Trigonal Ti2Ge3C5 from first principles

This crystal was built from Ti2Si3C5 (P3m1; itself made from SiC by substitution) by replacing Si by Ge.

r2SCAN: meta-GGA DFT (our DFT code), gave the structure
HSE06: hybrid DFT (VASP), at the r2SCAN geometry

Computing times, on virtual CPUs of a shared AMD EPYC server
Method | k-points | One run
r2SCAN (our DFT code) | 9×9×2 | 46 s on 1 CPU
GLLB-SC (GPAW) | 9×9×2 | not given
r2SCAN-L (VASP) | 9×9×2 | not given
DD-r2SCANH (VASP) | 5×5×1 | not given
HSE06 (VASP) | 5×5×1 | not given
One run is the wall time to compute the 10-atom cell from scratch, at fixed geometry with those k-points, plus any analysis of its bands, orbitals and charges, which differs between methods. One run of DD-r2SCANH (VASP) leaves out the run for its permittivity.

The formation energy's elemental references include diamond-cubic C. For the thermal conductivity, force constants were fitted to randomly displaced supercells, with k-meshes of their own, for the phonons' Boltzmann equation with three-phonon, four-phonon and isotope scattering. The crystal is perfect, ordered and at its 0 K volume, and conduction and scattering by electrons are left out. With r2SCAN or PBEsol, half of about 90 measured crystals came within a fifth and nine in ten within a factor of 2, not counting the softest and most anharmonic, for which no value is given. A learned potential lacks long-range dipole forces, and is typically 10 to 25% from DFT.

The crystal is trigonal (P3m1). Its primitive cell in fractional coordinates:
a, b, c = 3.285, 3.285, 13.277 Å; α, β, γ = 90°, 90°, 120°
C 0 0 0.9498
C 0.6667 0.3333 0.3525
C 0.3333 0.6667 0.1546
C 0 0 0.5501
C 0.3333 0.6667 0.7472
Ge 0 0 0.3999
Ge 0.6667 0.3333 0.2014
Ge 0.3333 0.6667 0.599
Ti 0 0 0.797
Ti 0.3333 0.6667 0.9984

Band gap (eV): r2SCAN gives 1.17, HSE06 gives 1.65
Formation energy (eV/atom): r2SCAN gives 0.062
Volume per atom (Å³): r2SCAN gives 12.41
Mean lattice thermal conductivity at 300 K (W/(m K)): r2SCAN gives 90.3

In r2SCAN the gap is indirect; the valence edge is mainly C p; the conduction edge is mainly Ti d. PBEsol in our DFT code disagrees on the formation energy, giving 0.184 eV/atom.

At 0 K, r2SCAN finds no imaginary vibration at the zone centre. In r2SCAN it is unstable against its elements.